Relaxed structures: Cu4Ge

In Cu4Ge, a fraction x of the Ge atoms was replaced by Sn. Every composition used one cell of 10 atoms with 2 of these sites, and the atoms and the lattice relaxed.

Cu4Ge (P4/nbm), relaxed in r2SCAN:
{"group": "P4/nbm", "origin": 2, "cell": {"a": 4.962, "c": 5.425}, "sites": [["Cu", "8m", 0.0797, 0.5797, 0.304], ["Ge", "2a", 0.25, 0.25, 0]]}

Cu4Ge (P4/nbm), relaxed in HSE06:
{"group": "P4/nbm", "origin": 2, "cell": {"a": 5.021, "c": 5.479}, "sites": [["Cu", "8m", 0.0797, 0.5797, 0.302], ["Ge", "2a", 0.25, 0.25, 0]]}

Cu8SnGe (P422), relaxed in PBEsol:
{"group": "P422", "cell": {"a": 4.833, "c": 5.929}, "sites": [["Cu", "8p", 0.1794, 0.3308, 0.3194], ["Ge", "1c", 0.5, 0.5, 0], ["Sn", "1a", 0, 0, 0]]}

Cu8SnGe (P422), relaxed in HSE06:
{"group": "P422", "cell": {"a": 4.947, "c": 5.934}, "sites": [["Cu", "8p", 0.1786, 0.3328, 0.3165], ["Ge", "1c", 0.5, 0.5, 0], ["Sn", "1a", 0, 0, 0]]}

Cu4Sn (P4/nbm), relaxed in PBEsol:
{"group": "P4/nbm", "origin": 2, "cell": {"a": 4.82, "c": 6.214}, "sites": [["Cu", "8m", 0.0746, 0.5746, 0.3276], ["Sn", "2a", 0.25, 0.25, 0]]}

Cu4Sn (P4/nbm), relaxed in HSE06:
{"group": "P4/nbm", "origin": 2, "cell": {"a": 4.916, "c": 6.266}, "sites": [["Cu", "8m", 0.075, 0.575, 0.3259], ["Sn", "2a", 0.25, 0.25, 0]]}
